Relaxed structures: NbNi35

A second Nb atom was put on Ni sites at different distances from the first, in Nb-doped Ni. All runs used one cell of 36 atoms, in which the atoms and the lattice relaxed.

NbNi35 (P-6m2), spin-polarized, relaxed in PBEsol:
{"group": "P-6m2", "cell": {"a": 7.381, "c": 8.073}, "sites": [["Nb", "1a", 0, 0, 0], ["Ni", "1b", 0, 0, 0.5], ["Ni", "1c", "1/3", "2/3", 0], ["Ni", "1d", "1/3", "2/3", 0.5], ["Ni", "1e", "2/3", "1/3", 0], ["Ni", "1f", "2/3", "1/3", 0.5], ["Ni", "6l", 0.0006, 0.3369, 0], ["Ni", "6m", 0.3359, 0.002, 0.5], ["Ni", "6n", 0.1114, 0.5557, 0.2511], ["Ni", "6n", 0.114, 0.2279, 0.2543], ["Ni", "6n", 0.4436, 0.2218, 0.2491]]}

NbNi17 (Amm2), close pair, spin-polarized, relaxed in PBEsol:
{"group": "Amm2", "cell": {"a": 8.09, "b": 7.476, "c": 12.826}, "sites": [["Nb", "4d", 0, 0.183, 0.3888], ["Ni", "2a", 0, 0, 0.2232], ["Ni", "2a", 0, 0, 0.5551], ["Ni", "2a", 0, 0, 0.8924], ["Ni", "2b", 0.5, 0, 0.2232], ["Ni", "2b", 0.5, 0, 0.557], ["Ni", "2b", 0.5, 0, 0.8869], ["Ni", "4c", 0.2478, 0, 0.7782], ["Ni", "4c", 0.2521, 0, 0.1115], ["Ni", "4c", 0.2549, 0, 0.4445], ["Ni", "4d", 0, 0.164, 0.7188], ["Ni", "4d", 0, 0.1641, 0.0594], ["Ni", "4e", 0.5, 0.1642, 0.7221], ["Ni", "4e", 0.5, 0.167, 0.0583], ["Ni", "4e", 0.5, 0.1683, 0.3883], ["Ni", "8f", 0.2504, 0.1657, 0.6095], ["Ni", "8f", 0.2526, 0.1671, 0.2745], ["Ni", "8f", 0.2572, 0.1627, 0.9465]]}

NbNi17 (C2/m), middle pair, spin-polarized, relaxed in PBEsol:
{"group": "C2/m", "cell": {"a": 12.856, "b": 7.421, "c": 8.108, "beta": 90.02}, "sites": [["Nb", "4i", 0.1113, 0, 0.8763], ["Ni", "4i", 0.0553, 0.5, 0.1259], ["Ni", "4i", 0.0555, 0.5, 0.6239], ["Ni", "4i", 0.1107, 0, 0.3744], ["Ni", "4i", 0.2248, 0, 0.1296], ["Ni", "4i", 0.2251, 0, 0.6206], ["Ni", "8j", 0.0552, 0.1729, 0.129], ["Ni", "8j", 0.0553, 0.1699, 0.6207], ["Ni", "8j", 0.1108, 0.3367, 0.874], ["Ni", "8j", 0.1118, 0.3351, 0.3758], ["Ni", "8j", 0.22, 0.3314, 0.1239], ["Ni", "8j", 0.2217, 0.3302, 0.6258]]}

NbNi17 (P-6m2), far pair, spin-polarized, relaxed in PBEsol:
{"group": "P-6m2", "cell": {"a": 7.428, "c": 4.045}, "sites": [["Nb", "1c", "1/3", "2/3", 0], ["Ni", "1a", 0, 0, 0], ["Ni", "1e", "2/3", "1/3", 0], ["Ni", "3k", 0.0999, 0.5499, 0.5], ["Ni", "3k", 0.1117, 0.2234, 0.5], ["Ni", "3k", 0.4449, 0.2224, 0.5], ["Ni", "6l", 0.3321, 0.0035, 0]]}
